Computed properties of LuYAg6 (R-3m)

This crystal was built from ErYAg6 (R-3m; itself made from YAg3 by substitution) by replacing Er by Lu.

How was it computed?
We optimised the atoms and lattice with plane-wave PBEsol in VASP, keeping the symmetry. For comparison we relaxed it with the machine-learned potential SevenNet-l3i5.

Computing times, on virtual CPUs of a shared server
Method | k-points | One run
PBEsol (VASP) | 10×10×10 | 74 s on 16 CPUs
r2SCAN (VASP) | 10×10×10 | 7.2 min on 8 CPUs
SevenNet-l3i5 | n/a | under 1 s on 1 CPU
One run is the wall time to compute the 8-atom cell from scratch, at fixed geometry with those k-points, plus any analysis of its bands, orbitals and charges, which differs between methods.

A machine-learned potential finds that this structure, once disturbed, distorts and gains at least 57 meV per atom. The density of states is a broadened average over interpolated bands, and can be 20% or more from the value at the Fermi level itself.

Where are the atoms?
The crystal is trigonal (R-3m). Its primitive cell in fractional coordinates:
a, b, c = 4.76, 4.76, 8.265 Å; α, β, γ = 90°, 106.74°, 60°
Y 0 0 0
Ag 0.2459 0.377 0.8689
Ag 0.7468 0.1266 0.6201
Ag 0.5001 0.7499 0.7502
Ag 0.2532 0.8734 0.3799
Ag 0.7541 0.623 0.1311
Ag 0.4999 0.2501 0.2498
Lu 0 0.5 0.5

What does the calculation predict?
Formation energy (eV/atom): PBEsol gives −0.231, SevenNet-l3i5 gives −0.225
Volume per atom (Å³): PBEsol gives 19.12, SevenNet-l3i5 gives 20.62
Density of states at E_F (states/eV per atom): PBEsol gives 0.55

It has no band gap in PBEsol.

What is known of its stability?
At 0 K, SevenNet-l3i5 finds almost no stiffness against one strain.